Relaxed structures: Si4Ge3Sn

A uniaxial stress strained Si4Ge3Sn along [010]. Positive strain is tensile. Indices refer to the conventional cell of the ordered crystal (Cm). The atoms and the rest of the lattice relaxed, so that the only stress is the imposed one.

Si4Ge3Sn (Cm), relaxed in PBE (GPAW):
{"group": "Cm", "cell": {"a": 13.416, "b": 4.036, "c": 7.015, "beta": 100.0}, "sites": [["Ge", "2a", 0.1288, 0.5, 0.8949], ["Ge", "2a", 0.3161, 0.5, 0.9392], ["Ge", "2a", 0.3811, 0, 0.1331], ["Si", "2a", 0.0665, 0.5, 0.1952], ["Si", "2a", 0.1287, 0, 0.3586], ["Si", "2a", 0.3083, 0, 0.4346], ["Si", "2a", 0.3617, 0.5, 0.6142], ["Sn", "2a", 0.0588, 0, 0.6802]]}

Si4Ge3Sn (Cm), +0.8% uniaxial strain along [010], relaxed in PBE (GPAW):
{"group": "Cm", "cell": {"a": 13.406, "b": 4.069, "c": 7.0, "beta": 100.13}, "sites": [["Ge", "2a", 0.1287, 0.5, 0.8944], ["Ge", "2a", 0.3163, 0.5, 0.9396], ["Ge", "2a", 0.381, 0, 0.1328], ["Si", "2a", 0.0666, 0.5, 0.1956], ["Si", "2a", 0.1285, 0, 0.3582], ["Si", "2a", 0.3084, 0, 0.4349], ["Si", "2a", 0.3616, 0.5, 0.6138], ["Sn", "2a", 0.059, 0, 0.6807]]}

Si4Ge3Sn (Cm), +1.6% uniaxial strain along [010], relaxed in PBE (GPAW):
{"group": "Cm", "cell": {"a": 13.395, "b": 4.101, "c": 6.986, "beta": 100.26}, "sites": [["Ge", "2a", 0.1285, 0.5, 0.8939], ["Ge", "2a", 0.3164, 0.5, 0.9399], ["Ge", "2a", 0.3809, 0, 0.1325], ["Si", "2a", 0.0668, 0.5, 0.196], ["Si", "2a", 0.1284, 0, 0.3579], ["Si", "2a", 0.3084, 0, 0.4352], ["Si", "2a", 0.3615, 0.5, 0.6134], ["Sn", "2a", 0.0592, 0, 0.6812]]}

Si4Ge3Sn (Cm), +2.4% uniaxial strain along [010], relaxed in PBE (GPAW):
{"group": "Cm", "cell": {"a": 13.385, "b": 4.133, "c": 6.972, "beta": 100.39}, "sites": [["Ge", "2a", 0.1283, 0.5, 0.8934], ["Ge", "2a", 0.3165, 0.5, 0.9403], ["Ge", "2a", 0.3808, 0, 0.1322], ["Si", "2a", 0.0669, 0.5, 0.1963], ["Si", "2a", 0.1283, 0, 0.3575], ["Si", "2a", 0.3085, 0, 0.4354], ["Si", "2a", 0.3613, 0.5, 0.613], ["Sn", "2a", 0.0593, 0, 0.6817]]}

Si4Ge3Sn (Cm), +2.4% uniaxial strain along [010], other dimensions held, relaxed in PBE (GPAW):
8
Lattice="-2.0693 6.7099 0.0008 2.0642 6.7085 0.0023 0.0034 -1.2124 -6.9059" pbc="T T T"
Ge 0 7.256 -5.992
Si 0.001 4.837 -5.549
Si -0.002 10.918 -4.432
Si -0.002 8.596 -3.897
Si 0 1.39 -2.672
Sn -0.004 12.237 -2.193
Ge -0.002 4.858 -0.734
Ge -0.001 2.39 -0.414
